Relaxed structures: Mg3CdTe4

Hydrostatic pressure was applied to Mg3CdTe4. The atoms and the lattice relaxed at each pressure.

Mg3CdTe4 (P-43m), at 1 GPa, relaxed in r2SCAN (VASP):
{"group": "P-43m", "cell": {"a": 6.431}, "sites": [["Cd", "1a", 0, 0, 0], ["Mg", "3c", 0, 0.5, 0.5], ["Te", "4e", 0.2534, 0.2534, 0.2534]]}

Mg3CdTe4 (P-43m), at 1 GPa, relaxed in PBEsol (VASP):
{"group": "P-43m", "cell": {"a": 6.399}, "sites": [["Cd", "1a", 0, 0, 0], ["Mg", "3c", 0, 0.5, 0.5], ["Te", "4e", 0.2523, 0.2523, 0.2523]]}

Mg3CdTe4 (P-43m), at 2 GPa, relaxed in r2SCAN (VASP):
{"group": "P-43m", "cell": {"a": 6.383}, "sites": [["Cd", "1a", 0, 0, 0], ["Mg", "3c", 0, 0.5, 0.5], ["Te", "4e", 0.2536, 0.2536, 0.2536]]}

Mg3CdTe4 (P-43m), at 2 GPa, relaxed in PBEsol (VASP):
{"group": "P-43m", "cell": {"a": 6.35}, "sites": [["Cd", "1a", 0, 0, 0], ["Mg", "3c", 0, 0.5, 0.5], ["Te", "4e", 0.2525, 0.2525, 0.2525]]}

Mg3CdTe4 (P-43m), at 4 GPa, relaxed in r2SCAN (VASP):
{"group": "P-43m", "cell": {"a": 6.3}, "sites": [["Cd", "1a", 0, 0, 0], ["Mg", "3c", 0, 0.5, 0.5], ["Te", "4e", 0.2539, 0.2539, 0.2539]]}

Mg3CdTe4 (P-43m), at 4 GPa, relaxed in PBEsol (VASP):
{"group": "P-43m", "cell": {"a": 6.267}, "sites": [["Cd", "1a", 0, 0, 0], ["Mg", "3c", 0, 0.5, 0.5], ["Te", "4e", 0.2529, 0.2529, 0.2529]]}
